AgSn4 (P4/nbm)

The starting structure is a calculated one, made by putting other elements into a structure from the Materials Project or the Crystallography Open Database and relaxing it with the learned potential PET-OMat.

How was it computed?
Structure relaxed by r2SCAN in our DFT code. Relaxed separately: PBEsol (our DFT code) and the machine-learned potential PET-MAD-S 1.6.

Computing times, on virtual CPUs of a shared AMD EPYC server
Method | k-points | One run
r2SCAN (our DFT code) | 5×5×5 | 44 s on 1 CPU
r2SCAN (VASP) | 5×5×5 | not given
PBEsol (our DFT code) | 5×5×5 | 21 s on 1 CPU
r2SCAN+SOC (our DFT code) | 5×5×5 | 53 s on 2 CPUs
HSE06 (our DFT code) | 5×5×5 | 48 s on 6 CPUs
PET-MAD-S 1.6 | n/a | under 1 s on 1 CPU
One run is the wall time to compute the 10-atom cell from scratch, at fixed geometry with those k-points, plus any analysis of its bands, orbitals and charges, which differs between methods.

The density of states is a broadened average over interpolated bands, and can be 20% or more from the value at the Fermi level itself.

Where are the atoms?
The crystal is tetragonal, P4/nbm (No. 125, origin choice 1), with a = 6.466 Å, c = 6.187 Å. Its sites are Ag 2a (0, 0, 0); Sn 8m (0.179, 0.321, 0.277).

What does the calculation predict?
Property | r2SCAN | PBEsol | PET-MAD-S 1.6
Formation energy (eV/atom) | 0.144 | −0.028 | 0.150
Volume per atom (Å³) | 25.86 | 25.04 | 25.73
Bulk modulus (GPa) | n/a | 57 | 50
Density of states at E_F (states/eV per atom) | 0.40 | 0.43 | n/a
Highest phonon at Γ (cm⁻¹) | n/a | 135 | 129

It has no band gap in r2SCAN, and the states at the Fermi level are mainly Sn p. It has none in HSE06 either. With 6×6×7 k-points in place of 5×5×5, r2SCAN gives a density of states at E_F of 0.46 states/eV per atom.

What is known of its stability?
At 0 K, PBEsol finds no imaginary vibration at the zone centre. In r2SCAN it is unstable against its elements.